Relaxed structures: TiFe

In TiFe, every Fe atom was replaced by Co, Ni, Zn or Ru. Each began in the structure of TiFe, and the atoms and the lattice relaxed within its symmetry.

TiRu (Pm-3m), held on the lattice of TiFe, relaxed in PBE (Quantum ESPRESSO):
{"group": "Pm-3m", "cell": {"a": 2.953}, "sites": [["Ru", "1b", 0.5, 0.5, 0.5], ["Ti", "1a", 0, 0, 0]]}

TiRu (Pm-3m), held on the lattice of TiFe, relaxed in PBEsol (VASP):
{"group": "Pm-3m", "cell": {"a": 2.914}, "sites": [["Ru", "1b", 0.5, 0.5, 0.5], ["Ti", "1a", 0, 0, 0]]}
